Relaxed structures: B2NAs

Films of B2NAs with (010) faces were cut to different thicknesses. Each has the bulk's composition, and bare surfaces. Indices refer to the conventional cell of the ordered crystal (C2/m). The in-plane lattice was held at the bulk's, and all atoms relaxed.

B2NAs (C2/m), relaxed in PBEsol (VASP):
{"group": "C2/m", "cell": {"a": 12.8, "b": 2.618, "c": 5.346, "beta": 106.0}, "sites": [["As", "4i", 0.0974, 0, 0.4423], ["B", "4i", 0.1682, 0, 0.1289], ["B", "4i", 0.182, 0.5, 0.7466], ["N", "4i", 0.1469, 0.5, 0.9808]]}

The (010) surface of B2NAs (C2/m), 4.0 Å film, relaxed in PBEsol (VASP):
24
Lattice="12.4278 -0.0518 0 -0.7433 5.2949 0 0 0 15.6433" pbc="T T F"
B 1.927 1.831 6.438
B 9.757 3.412 6.438
As 7.507 0.636 6.543
As 4.177 4.607 6.543
N 1.653 0.529 6.573
N 10.031 4.714 6.573
B 8.416 2.468 6.843
B 3.269 2.775 6.843
B 10.844 0.079 7.822
B 4.098 0.578 7.822
N 3.993 1.945 7.822
As 10.898 2.167 7.822
As 0.787 3.077 7.822
N 7.692 3.298 7.822
B 7.586 4.665 7.822
B 0.841 5.164 7.822
B 8.416 2.468 8.8
B 3.269 2.775 8.8
N 1.653 0.529 9.071
As 7.507 0.636 9.1
As 4.177 4.607 9.1
N 10.031 4.714 9.071
B 1.927 1.831 9.205
B 9.757 3.412 9.205

The (010) surface of B2NAs (C2/m), 5.3 Å film, relaxed in PBEsol (VASP):
32
Lattice="12.4278 -0.0518 0 -0.7433 5.2949 0 0 0 16.965" pbc="T T F"
As 7.477 0.376 6.273
As 4.208 4.868 6.273
N 2.066 0.672 6.517
B 2.397 1.99 6.451
B 9.288 3.253 6.451
N 9.618 4.571 6.517
B 7.854 2.39 6.947
B 3.831 2.853 6.947
As 10.875 2.148 7.27
As 0.809 3.095 7.27
B 10.79 0.045 7.564
B 0.894 5.198 7.564
B 4.718 0.671 7.965
N 4.419 2.082 8.037
N 7.266 3.161 8.037
B 6.967 4.573 7.965
N 1.423 0.54 8.928
N 10.261 4.703 8.928
B 1.124 1.951 8.999
B 10.56 3.292 8.999
B 7.48 2.525 9.401
B 4.205 2.718 9.401
As 7.395 0.421 9.695
As 4.289 4.822 9.695
B 10.416 0.18 10.018
B 1.268 5.063 10.018
N 3.776 1.949 10.448
N 7.909 3.294 10.448
B 3.445 0.632 10.514
B 8.239 4.611 10.514
As 10.793 2.194 10.692
As 0.891 3.049 10.692

The (010) surface of B2NAs (C2/m), 6.6 Å film, relaxed in PBEsol (VASP):
40
Lattice="12.4278 -0.0518 0 -0.7433 5.2949 0 0 0 18.2866" pbc="T T F"
As 5.051 0.158 6.121
As 6.633 5.085 6.121
B 9.383 2.509 6.688
B 2.302 2.734 6.688
B 8 1.593 6.797
B 3.684 3.65 6.797
N 2.558 1.365 7.011
N 9.127 3.878 7.011
B 4.001 1.406 7.521
As 10.948 1.516 7.457
As 0.737 3.727 7.457
B 7.683 3.837 7.521
N 7.316 2.384 7.836
N 4.369 2.859 7.836
B 1.878 0.495 7.958
B 9.806 4.748 7.958
As 4.16 0.069 9.143
N 1.272 1.148 9.143
B 7.326 1.793 9.143
B 0.866 2.559 9.143
B 10.819 2.685 9.143
B 4.359 3.451 9.143
N 10.413 4.095 9.143
As 7.524 5.174 9.143
B 1.878 0.495 10.329
B 9.806 4.748 10.329
N 7.316 2.384 10.451
N 4.369 2.859 10.451
B 4.001 1.406 10.765
As 10.948 1.516 10.829
As 0.737 3.727 10.829
B 7.683 3.837 10.765
N 2.558 1.365 11.276
N 9.127 3.878 11.276
B 8 1.593 11.49
B 3.684 3.65 11.49
B 9.383 2.509 11.598
B 2.302 2.734 11.598
As 5.051 0.158 12.166
As 6.633 5.085 12.166
